Relaxed structures: YScO4

Films of YScO4 with (010) faces were cut to different thicknesses. Each has the bulk's composition, and bare surfaces. Indices refer to the conventional cell of the ordered crystal (Cm). The in-plane lattice was held at the bulk's, and all atoms relaxed.

The (010) surface of YScO4 (Cm), 3.5 Å film, relaxed in HSE06:
12
Lattice="5.9429 0.0046 0 -0.695 6.6436 0 0 0 14.7717" pbc="T T F"
O 1.364 4.885 6.349
O 3.377 2.956 6.453
O 0.889 6.248 6.451
Y -0.325 3.224 6.632
O 5.187 1.13 6.663
Sc 3.145 0.976 6.986
Sc 2.797 4.298 7.786
O 4.84 4.452 8.109
Y -0.673 6.546 8.14
O 1.236 2.926 8.321
O 3.029 6.278 8.319
O 1.712 1.563 8.423

The (010) surface of YScO4 (Cm), 3.5 Å film, relaxed in PBEsol:
12
Lattice="5.8916 0 0 -0.694 6.6249 0 0 0 14.7717" pbc="T T F"
O 1.382 4.86 6.341
O 0.844 6.221 6.439
O 3.332 2.952 6.456
O 5.157 1.128 6.648
Y -0.322 3.23 6.624
Sc 3.112 0.962 6.958
Sc 2.765 4.274 7.813
O 4.81 4.441 8.123
Y -0.669 6.543 8.147
O 1.191 2.908 8.332
O 2.985 6.265 8.316
O 1.729 1.547 8.43

The (010) surface of YScO4 (Cm), 3.5 Å film, relaxed in r2SCAN:
12
Lattice="5.9446 -0.0023 0 -0.7028 6.6501 0 0 0 14.7717" pbc="T T F"
O 1.391 4.883 6.335
O 3.361 2.955 6.445
O 0.856 6.25 6.447
Y -0.327 3.239 6.612
O 5.197 1.129 6.662
Sc 3.141 0.965 6.971
Sc 2.79 4.29 7.801
O 4.845 4.454 8.109
Y -0.679 6.564 8.16
O 1.207 2.925 8.325
O 3.01 6.28 8.326
O 1.742 1.557 8.437

The (010) surface of YScO4 (Cm), 5.3 Å film, relaxed in HSE06:
18
Lattice="5.9429 0.0046 0 -0.695 6.6436 0 0 0 16.5434" pbc="T T F"
O 0.948 6.216 6.411
O 5.241 1.171 6.528
Y 5.506 3.289 6.55
O 3.344 2.982 6.622
O 1.324 4.826 6.602
Sc 3.238 0.98 6.716
O 1.781 1.525 8.272
O 1.072 2.761 8.272
Sc 2.716 4.246 8.272
O 4.862 4.436 8.272
O 3.042 6.41 8.272
Y -0.575 6.605 8.272
Sc 3.238 0.98 9.827
O 3.344 2.982 9.922
O 1.324 4.826 9.942
O 5.241 1.171 10.015
Y 5.506 3.289 9.994
O 0.948 6.216 10.132

The (010) surface of YScO4 (Cm), 5.3 Å film, relaxed in PBEsol:
18
Lattice="5.8916 0 0 -0.694 6.6249 0 0 0 16.5434" pbc="T T F"
O 0.899 6.19 6.423
O 5.205 1.168 6.527
Y 5.467 3.281 6.546
O 3.301 2.972 6.623
O 1.35 4.801 6.584
Sc 3.199 0.974 6.711
O 1.77 1.509 8.272
O 1.054 2.768 8.272
Sc 2.695 4.237 8.272
O 4.83 4.418 8.272
O 2.999 6.39 8.272
Y -0.588 6.589 8.272
Sc 3.199 0.974 9.832
O 3.301 2.972 9.921
O 5.205 1.168 10.017
Y 5.467 3.281 9.997
O 1.35 4.801 9.96
O 0.899 6.19 10.121

The (010) surface of YScO4 (Cm), 5.3 Å film, relaxed in r2SCAN:
18
Lattice="5.9446 -0.0023 0 -0.7028 6.6501 0 0 0 16.5434" pbc="T T F"
O 0.905 6.213 6.414
O 5.242 1.17 6.514
Y 5.514 3.294 6.536
O 3.334 2.98 6.621
O 1.363 4.818 6.58
Sc 3.228 0.974 6.705
O 1.786 1.513 8.272
O 1.061 2.771 8.272
Sc 2.718 4.249 8.272
O 4.874 4.437 8.272
O 3.026 6.416 8.272
Y -0.596 6.62 8.272
Sc 3.228 0.974 9.838
O 3.334 2.98 9.923
O 5.242 1.17 10.03
Y 5.514 3.294 10.007
O 1.363 4.818 9.963
O 0.905 6.213 10.13

The (010) surface of YScO4 (Cm), 7.1 Å film, relaxed in HSE06:
24
Lattice="5.9429 0.0046 0 -0.695 6.6436 0 0 0 18.3151" pbc="T T F"
O 0.937 6.224 6.397
O 5.194 1.161 6.497
O 1.365 4.843 6.546
O 3.354 2.997 6.638
Y 5.537 3.282 6.579
Sc 3.197 0.978 6.825
Sc 2.778 4.258 8.155
Y -0.642 6.62 8.152
O 1.094 2.754 8.273
O 4.912 4.458 8.254
O 3.012 6.407 8.346
O 1.784 1.505 8.373
O 1.437 4.827 9.942
O 3.359 3.086 9.969
O 0.747 6.076 10.042
O 5.259 1.136 10.061
Sc 3.125 0.936 10.16
Y -0.294 3.298 10.163
Sc 2.849 4.3 11.49
O 3.006 6.319 11.677
Y 5.189 6.604 11.736
O 1.712 1.521 11.769
O 4.847 4.483 11.818
O 1.284 2.902 11.918

The (010) surface of YScO4 (Cm), 7.1 Å film, relaxed in PBEsol:
24
Lattice="5.8916 0 0 -0.694 6.6249 0 0 0 18.3151" pbc="T T F"
O 0.888 6.196 6.402
O 5.16 1.158 6.494
O 1.392 4.819 6.527
O 3.31 2.983 6.638
Y 5.497 3.274 6.574
Sc 3.158 0.968 6.814
Sc 2.752 4.248 8.161
Y -0.649 6.606 8.16
O 1.074 2.756 8.277
O 4.876 4.441 8.254
O 2.969 6.388 8.346
O 1.78 1.492 8.377
O 1.433 4.804 9.938
O 3.316 3.076 9.969
O 0.727 6.068 10.038
O 5.223 1.129 10.061
Sc 3.099 0.935 10.154
Y -0.302 3.294 10.155
Sc 2.811 4.28 11.502
O 2.963 6.296 11.677
Y 5.15 6.587 11.741
O 1.739 1.507 11.788
O 4.813 4.47 11.822
O 1.235 2.883 11.914

The (010) surface of YScO4 (Cm), 7.1 Å film, relaxed in r2SCAN:
24
Lattice="5.9446 -0.0023 0 -0.7028 6.6501 0 0 0 18.3151" pbc="T T F"
O 0.897 6.222 6.392
O 5.199 1.16 6.483
O 1.399 4.837 6.522
O 3.341 2.991 6.629
Y 5.542 3.287 6.557
Sc 3.189 0.969 6.809
Sc 2.775 4.259 8.154
O 4.916 4.459 8.243
Y -0.655 6.635 8.157
O 1.082 2.762 8.269
O 2.998 6.413 8.346
O 1.795 1.496 8.375
O 1.444 4.821 9.94
O 3.349 3.088 9.969
O 0.731 6.087 10.046
O 5.267 1.134 10.072
Sc 3.126 0.934 10.161
Y -0.303 3.31 10.158
Sc 2.837 4.294 11.506
O 2.989 6.316 11.686
O 1.751 1.512 11.793
O 4.848 4.485 11.832
Y 5.191 6.612 11.759
O 1.248 2.897 11.923

The (010) surface of YScO4 (Cm), 8.9 Å film, relaxed in HSE06:
30
Lattice="5.9429 0.0046 0 -0.695 6.6436 0 0 0 20.0868" pbc="T T F"
O 0.946 6.227 6.39
O 5.204 1.165 6.49
Y 5.515 3.287 6.55
O 1.336 4.844 6.61
O 3.348 2.993 6.655
Sc 3.206 0.982 6.795
O 1.089 2.756 8.244
Sc 2.757 4.251 8.238
O 4.881 4.461 8.237
Y -0.62 6.625 8.176
O 1.794 1.517 8.348
O 3.02 6.42 8.336
Sc 3.202 0.938 10.043
O 5.3 1.146 10.043
O 3.331 3.069 10.043
Y 5.574 3.323 10.043
O 1.479 4.802 10.043
O 0.788 6.065 10.043
O 1.794 1.517 11.738
O 1.089 2.756 11.843
Sc 2.757 4.251 11.849
O 3.02 6.42 11.75
O 4.881 4.461 11.85
Y -0.62 6.625 11.911
Sc 3.206 0.982 13.292
O 3.348 2.993 13.432
Y 5.515 3.287 13.537
O 1.336 4.844 13.477
O 5.204 1.165 13.596
O 0.946 6.227 13.697

The (010) surface of YScO4 (Cm), 8.9 Å film, relaxed in PBEsol:
30
Lattice="5.8916 0 0 -0.694 6.6249 0 0 0 20.0868" pbc="T T F"
O 0.897 6.198 6.398
O 5.171 1.16 6.489
Y 5.476 3.277 6.546
O 1.363 4.816 6.588
O 3.304 2.978 6.655
Sc 3.169 0.972 6.786
O 1.07 2.758 8.248
Sc 2.732 4.242 8.238
O 4.847 4.445 8.235
Y -0.628 6.611 8.183
O 2.976 6.398 8.337
O 1.788 1.502 8.353
Sc 3.166 0.943 10.043
O 5.257 1.143 10.043
O 3.287 3.062 10.043
Y 5.526 3.314 10.043
O 1.48 4.783 10.043
O 0.764 6.056 10.043
O 1.788 1.502 11.734
O 1.07 2.758 11.839
Sc 2.732 4.242 11.848
O 2.976 6.398 11.75
O 4.847 4.445 11.852
Y -0.628 6.611 11.904
Sc 3.169 0.972 13.301
O 3.304 2.978 13.432
Y 5.476 3.277 13.541
O 1.363 4.816 13.499
O 5.171 1.16 13.598
O 0.897 6.198 13.688

The (010) surface of YScO4 (Cm), 8.9 Å film, relaxed in r2SCAN:
30
Lattice="5.9446 -0.0023 0 -0.7028 6.6501 0 0 0 20.0868" pbc="T T F"
O 0.905 6.225 6.382
O 5.208 1.162 6.472
Y 5.521 3.29 6.526
O 3.336 2.986 6.644
O 1.37 4.836 6.582
Sc 3.198 0.972 6.776
O 1.079 2.764 8.237
Sc 2.755 4.252 8.232
O 4.886 4.461 8.224
Y -0.634 6.639 8.173
O 1.803 1.507 8.348
O 3.004 6.422 8.331
Sc 3.196 0.94 10.043
O 5.3 1.147 10.043
O 3.323 3.073 10.043
Y 5.577 3.329 10.043
O 1.49 4.798 10.043
O 0.768 6.074 10.043
O 1.803 1.507 11.739
O 1.079 2.764 11.849
O 3.004 6.422 11.756
Sc 2.755 4.252 11.855
O 4.886 4.461 11.863
Y -0.634 6.639 11.913
Sc 3.198 0.972 13.311
O 3.336 2.986 13.443
O 1.37 4.836 13.505
O 5.208 1.162 13.615
Y 5.521 3.29 13.56
O 0.905 6.225 13.705
